Relaxed structures: Sr3ZrHfTiO9

Hydrostatic pressure was applied to Sr3ZrHfTiO9. The atoms and the lattice relaxed at each pressure.

Sr3ZrHfTiO9 (Amm2), unstable to distortion according to a learned potential, relaxed in rev-vdW-DF2 (CP2K):
{"group": "Amm2", "cell": {"a": 4.078, "b": 5.75, "c": 17.292}, "sites": [["Hf", "2b", 0.5, 0, 0.3313], ["O", "2a", 0, 0, 0.0111], ["O", "2a", 0, 0, 0.325], ["O", "2a", 0, 0, 0.6674], ["O", "4e", 0.5, 0.2372, 0.5866], ["O", "4e", 0.5, 0.241, 0.7474], ["O", "4e", 0.5, 0.2483, 0.4155], ["Sr", "2a", 0, 0, 0.1669], ["Sr", "2a", 0, 0, 0.5101], ["Sr", "2a", 0, 0, 0.8223], ["Ti", "2b", 0.5, 0, 0.6667], ["Zr", "2b", 0.5, 0, 0.0003]]}

Sr3ZrHfTiO9 (Amm2), at 3 GPa, relaxed in r2SCAN (VASP):
{"group": "Amm2", "cell": {"a": 4.042, "b": 5.701, "c": 17.152}, "sites": [["Hf", "2b", 0.5, 0, 0.3313], ["O", "2a", 0, 0, 0.0114], ["O", "2a", 0, 0, 0.3241], ["O", "2a", 0, 0, 0.6672], ["O", "4e", 0.5, 0.2377, 0.5867], ["O", "4e", 0.5, 0.2399, 0.7472], ["O", "4e", 0.5, 0.2484, 0.4159], ["Sr", "2a", 0, 0, 0.1667], ["Sr", "2a", 0, 0, 0.5103], ["Sr", "2a", 0, 0, 0.822], ["Ti", "2b", 0.5, 0, 0.6666], ["Zr", "2b", 0.5, 0, 0.0006]]}

Sr3ZrHfTiO9 (Amm2), at 3 GPa, relaxed in LDA (VASP):
{"group": "Amm2", "cell": {"a": 3.986, "b": 5.636, "c": 17.007}, "sites": [["Hf", "2b", 0.5, 0, 0.3313], ["O", "2a", 0, 0, 0.0153], ["O", "2a", 0, 0, 0.3205], ["O", "2a", 0, 0, 0.6671], ["O", "4e", 0.5, 0.2364, 0.5865], ["O", "4e", 0.5, 0.2386, 0.7471], ["O", "4e", 0.5, 0.2487, 0.4159], ["Sr", "2a", 0, 0, 0.1668], ["Sr", "2a", 0, 0, 0.5131], ["Sr", "2a", 0, 0, 0.8196], ["Ti", "2b", 0.5, 0, 0.6666], ["Zr", "2b", 0.5, 0, 0.0006]]}

Sr3ZrHfTiO9 (Amm2), at 3 GPa, relaxed in rev-vdW-DF2 (CP2K):
{"group": "Amm2", "cell": {"a": 4.054, "b": 5.717, "c": 17.19}, "sites": [["Hf", "2b", 0.5, 0, 0.3311], ["O", "2a", 0, 0, 0.0112], ["O", "2a", 0, 0, 0.3254], ["O", "2a", 0, 0, 0.6674], ["O", "4e", 0.5, 0.2374, 0.5866], ["O", "4e", 0.5, 0.2411, 0.7473], ["O", "4e", 0.5, 0.2483, 0.4155], ["Sr", "2a", 0, 0, 0.1668], ["Sr", "2a", 0, 0, 0.5092], ["Sr", "2a", 0, 0, 0.8229], ["Ti", "2b", 0.5, 0, 0.6667], ["Zr", "2b", 0.5, 0, 0.0004]]}

Sr3ZrHfTiO9 (Amm2), at 6 GPa, relaxed in r2SCAN (VASP):
{"group": "Amm2", "cell": {"a": 4.022, "b": 5.671, "c": 17.062}, "sites": [["Hf", "2b", 0.5, 0, 0.3312], ["O", "2a", 0, 0, 0.0115], ["O", "2a", 0, 0, 0.3243], ["O", "2a", 0, 0, 0.6672], ["O", "4e", 0.5, 0.2378, 0.5867], ["O", "4e", 0.5, 0.24, 0.7472], ["O", "4e", 0.5, 0.2484, 0.416], ["Sr", "2a", 0, 0, 0.1667], ["Sr", "2a", 0, 0, 0.5096], ["Sr", "2a", 0, 0, 0.8226], ["Ti", "2b", 0.5, 0, 0.6666], ["Zr", "2b", 0.5, 0, 0.0007]]}

Sr3ZrHfTiO9 (Amm2), at 6 GPa, relaxed in LDA (VASP):
{"group": "Amm2", "cell": {"a": 3.966, "b": 5.609, "c": 16.925}, "sites": [["Hf", "2b", 0.5, 0, 0.3312], ["O", "2a", 0, 0, 0.0155], ["O", "2a", 0, 0, 0.3206], ["O", "2a", 0, 0, 0.6671], ["O", "4e", 0.5, 0.2365, 0.5864], ["O", "4e", 0.5, 0.2387, 0.7471], ["O", "4e", 0.5, 0.2487, 0.4159], ["Sr", "2a", 0, 0, 0.1668], ["Sr", "2a", 0, 0, 0.5124], ["Sr", "2a", 0, 0, 0.8202], ["Ti", "2b", 0.5, 0, 0.6666], ["Zr", "2b", 0.5, 0, 0.0007]]}

Sr3ZrHfTiO9 (Amm2), at 6 GPa, relaxed in rev-vdW-DF2 (CP2K):
{"group": "Amm2", "cell": {"a": 4.032, "b": 5.685, "c": 17.096}, "sites": [["Hf", "2b", 0.5, 0, 0.331], ["O", "2a", 0, 0, 0.0113], ["O", "2a", 0, 0, 0.3257], ["O", "2a", 0, 0, 0.6674], ["O", "4e", 0.5, 0.2375, 0.5865], ["O", "4e", 0.5, 0.2413, 0.7473], ["O", "4e", 0.5, 0.2483, 0.4154], ["Sr", "2a", 0, 0, 0.1668], ["Sr", "2a", 0, 0, 0.5086], ["Sr", "2a", 0, 0, 0.8235], ["Ti", "2b", 0.5, 0, 0.6666], ["Zr", "2b", 0.5, 0, 0.0005]]}

Sr3ZrHfTiO9 (Amm2), at 12 GPa, relaxed in r2SCAN (VASP):
{"group": "Amm2", "cell": {"a": 3.984, "b": 5.618, "c": 16.902}, "sites": [["Hf", "2b", 0.5, 0, 0.3309], ["O", "2a", 0, 0, 0.0117], ["O", "2a", 0, 0, 0.3246], ["O", "2a", 0, 0, 0.6672], ["O", "4e", 0.5, 0.2379, 0.5866], ["O", "4e", 0.5, 0.24, 0.7472], ["O", "4e", 0.5, 0.2485, 0.4159], ["Sr", "2a", 0, 0, 0.1667], ["Sr", "2a", 0, 0, 0.5086], ["Sr", "2a", 0, 0, 0.8235], ["Ti", "2b", 0.5, 0, 0.6666], ["Zr", "2b", 0.5, 0, 0.0009]]}

Sr3ZrHfTiO9 (Amm2), at 12 GPa, relaxed in LDA (VASP):
{"group": "Amm2", "cell": {"a": 3.929, "b": 5.558, "c": 16.778}, "sites": [["Hf", "2b", 0.5, 0, 0.331], ["O", "2a", 0, 0, 0.016], ["O", "2a", 0, 0, 0.3205], ["O", "2a", 0, 0, 0.6671], ["O", "4e", 0.5, 0.2365, 0.5863], ["O", "4e", 0.5, 0.2387, 0.747], ["O", "4e", 0.5, 0.2488, 0.4159], ["Sr", "2a", 0, 0, 0.1669], ["Sr", "2a", 0, 0, 0.5114], ["Sr", "2a", 0, 0, 0.8211], ["Ti", "2b", 0.5, 0, 0.6665], ["Zr", "2b", 0.5, 0, 0.0009]]}

Sr3ZrHfTiO9 (Amm2), at 12 GPa, relaxed in rev-vdW-DF2 (CP2K):
{"group": "Amm2", "cell": {"a": 3.992, "b": 5.63, "c": 16.929}, "sites": [["Hf", "2b", 0.5, 0, 0.3307], ["O", "2a", 0, 0, 0.0117], ["O", "2a", 0, 0, 0.3264], ["O", "2a", 0, 0, 0.6674], ["O", "4e", 0.5, 0.2376, 0.5864], ["O", "4e", 0.5, 0.2416, 0.7472], ["O", "4e", 0.5, 0.2484, 0.4154], ["Sr", "2a", 0, 0, 0.1668], ["Sr", "2a", 0, 0, 0.5075], ["Sr", "2a", 0, 0, 0.8243], ["Ti", "2b", 0.5, 0, 0.6665], ["Zr", "2b", 0.5, 0, 0.0006]]}
